Relaxed structures: YVO4

In YVO4, a fraction x of the V atoms was replaced by As. Every composition used one cell of 12 atoms with 2 of these sites, and the atoms and the lattice relaxed.

YVO4 (I41/a), relaxed in r2SCAN (VASP):
{"group": "I4_1/a", "origin": 2, "cell": {"a": 5.034, "c": 11.2}, "sites": [["O", "16f", 0.1453, 0.4963, 0.2943], ["V", "4b", 0, 0.25, 0.625], ["Y", "4a", 0, 0.25, 0.125]]}

YVO4 (I41/a), relaxed in vdW-DF3-opt2 (Quantum ESPRESSO):
{"group": "I4_1/a", "origin": 2, "cell": {"a": 5.032, "c": 11.2}, "sites": [["O", "16f", 0.1457, 0.4954, 0.294], ["V", "4b", 0, 0.25, 0.625], ["Y", "4a", 0, 0.25, 0.125]]}

YVO4 (I41/a), relaxed in r2SCANh (VASP):
{"group": "I4_1/a", "origin": 2, "cell": {"a": 5.021, "c": 11.18}, "sites": [["O", "16f", 0.1447, 0.4968, 0.2945], ["V", "4b", 0, 0.25, 0.625], ["Y", "4a", 0, 0.25, 0.125]]}

Y2VAsO8 (I-4), relaxed in PBEsol (VASP):
{"group": "I-4", "cell": {"a": 5.004, "c": 11.119}, "sites": [["As", "2c", 0, 0.5, 0.25], ["O", "8g", 0.1478, 0.7438, 0.5806], ["O", "8g", 0.1502, 0.2492, 0.169], ["V", "2b", 0, 0, 0.5], ["Y", "2a", 0, 0, 0], ["Y", "2d", 0, 0.5, 0.75]]}

Y2VAsO8 (I-4), relaxed in vdW-DF3-opt2 (Quantum ESPRESSO):
{"group": "I-4", "cell": {"a": 5.032, "c": 11.204}, "sites": [["As", "2c", 0, 0.5, 0.25], ["O", "8g", 0.1474, 0.7441, 0.5802], ["O", "8g", 0.1508, 0.2476, 0.1689], ["V", "2b", 0, 0, 0.5], ["Y", "2a", 0, 0, 0], ["Y", "2d", 0, 0.5, 0.75]]}

Y2VAsO8 (I-4), relaxed in r2SCANh (VASP):
{"group": "I-4", "cell": {"a": 5.007, "c": 11.17}, "sites": [["As", "2c", 0, 0.5, 0.25], ["O", "8g", 0.1453, 0.7445, 0.5799], ["O", "8g", 0.1467, 0.2516, 0.1703], ["V", "2b", 0, 0, 0.5], ["Y", "2a", 0, 0, 0], ["Y", "2d", 0, 0.5, 0.75]]}

Y2VAsO8 (I-4), relaxed in HSE06 (VASP):
{"group": "I-4", "cell": {"a": 5.008, "c": 11.191}, "sites": [["As", "2c", 0, 0.5, 0.25], ["O", "8g", 0.1447, 0.7453, 0.5794], ["O", "8g", 0.1463, 0.2505, 0.1707], ["V", "2b", 0, 0, 0.5], ["Y", "2a", 0, 0, 0], ["Y", "2d", 0, 0.5, 0.75]]}

YAsO4 (I41/a), relaxed in r2SCANh (VASP):
{"group": "I4_1/a", "origin": 2, "cell": {"a": 4.992, "c": 11.179}, "sites": [["As", "4b", 0, 0.25, 0.625], ["O", "16f", 0.1468, 0.4994, 0.296], ["Y", "4a", 0, 0.25, 0.125]]}
